In5PBi2Sb2 (C2/m)

In5PBi2Sb2 was derived from In5PAs2Sb2 (C2/m; itself made from InSb by substitution) by replacing As by Bi.

How was it computed?
Structure relaxed by PBEsol in a DFT program. Relaxed separately: the hybrid HSE06.

Computing times, on virtual CPUs of a shared AMD EPYC server
Method | k-points | One run
PBEsol | 8×8×8 | 92 s on 2 CPUs
r2SCAN | 8×8×8 | 88 s on 2 CPUs
HSE06 | 8×8×8 | 71 s on 16 CPUs
One run is the wall time to compute the 10-atom cell from scratch, at fixed geometry with those k-points, plus any analysis of its bands, orbitals and charges, which differs between methods.

The cell's proportions changed by 30% as it relaxed. PBEsol: This metal's shear constants change too much with the k-mesh or smearing to give. The formation energy's elemental references include orthorhombic P. HSE06 tends to make a metal's bands too wide and its moments too large, so a GGA is often nearer to measurement. The density of states is a broadened average over interpolated bands, and can be 20% or more from the value at the Fermi level itself.

Where are the atoms?
The crystal is monoclinic (C2/m). Its primitive cell in JSON:
{"lattice_angstrom": [[0.0, -4.1089, 0.0], [3.4116, 2.0545, 6.9973], [-6.1674, 2.0545, 6.6085]], "species": ["P", "Bi", "Bi", "In", "In", "In", "In", "In", "Sb", "Sb"], "fractional": [[0.5, 0.5, 0.5], [0.7151, 0.0809, 0.3492], [0.2849, 0.9191, 0.6508], [0.3245, 0.4195, 0.2296], [0.9423, 0.2585, 0.626], [0.5, 0.0, 0.0], [0.0577, 0.7415, 0.374], [0.6755, 0.5805, 0.7704], [0.1182, 0.2952, 0.9411], [0.8818, 0.7048, 0.0589]]}

What does the calculation predict?
Formation energy (eV/atom): PBEsol gives 0.012, HSE06 gives 0.009
Volume per atom (Å³): PBEsol gives 27.00, HSE06 gives 28.81
Bulk modulus (GPa): PBEsol gives 48
Density of states at E_F (states/eV per atom): PBEsol gives 0.42, HSE06 gives 0.36

It has no band gap in PBEsol. It has none in HSE06 either. r2SCAN in a DFT program disagrees on the bulk modulus, giving 20 GPa. The hybrid HISS in a DFT program has no result, as its relaxation didn't settle in 14 steps. The machine-learned potential PET-OMat-S has no result, as it relaxes the crystal to another structure.

What is known of its stability?
At 0 K, PBEsol finds no imaginary vibration at the zone centre, though r2SCAN in a DFT program finds it unstable, with imaginary vibration at the zone centre (down to 26i cm⁻¹).